Computed properties of Ir3Co5Si8 (Cm)

Ir3Co5Si8 was derived from Pt3Ni5Si8 (Cm; itself made from NiSi by substitution) by replacing Ni by Co, then replacing Pt by Ir.

How was it computed?
Structure relaxed by PBE in a DFT program. Relaxed separately: the machine-learned potential MACE-MPA-0.

Computing times, on virtual CPUs of a shared Intel Xeon (Granite Rapids) server
Method | k-points | One run
PBE | 5×5×6 | 2.3 min on 16 CPUs
MACE-MPA-0 | n/a | under 1 s on 1 CPU
One run is the wall time to compute the 16-atom cell from scratch, at fixed geometry with those k-points, plus any analysis of its bands, orbitals and charges, which differs between methods.

The spins were started parallel, and another order may lie lower.

What does the calculation predict?
Property | PBE | MACE-MPA-0
Formation energy (eV/atom) | −0.577 | −0.581
Spin moment per atom (μB) | 0.03 | n/a
Volume per atom (Å³) | 12.71 | 12.82
Bulk modulus (GPa) | n/a | 178

It has no band gap in PBE, and the states at the Fermi level are mainly Co d. r2SCAN in a DFT program has no result, as it didn't converge within the allowed steps.

What is known of its stability?
At 0 K, MACE-MPA-0 finds no imaginary vibration in a supercell of 32 atoms.

Where are the atoms?
data_Ir3Co5Si8
_symmetry_space_group_name_H-M 'Cm'
_symmetry_Int_Tables_number 8
_cell_length_a 12.385
_cell_length_b 6.061
_cell_length_c 5.419
_cell_angle_alpha 90
_cell_angle_beta 90.73
_cell_angle_gamma 90
loop_
_atom_site_label
_atom_site_fract_x
_atom_site_fract_y
_atom_site_fract_z
Si1 0.4059 0.2422 0.1972
Si2 0.351 0 0.801
Si3 0.0912 0.2549 0.6773
Si4 0.1555 0 0.3342
Si5 0.8479 0 0.7961
Si6 0.6527 0 0.3224
Co1 0.4758 0 0.4952
Co2 0.275 0.2506 0.5029
Co3 0.5225 0 0.9966
Co4 0.9768 0 0.4957
Ir1 0.2254 0.2516 0.0025
Ir2 0.0229 0 0.9991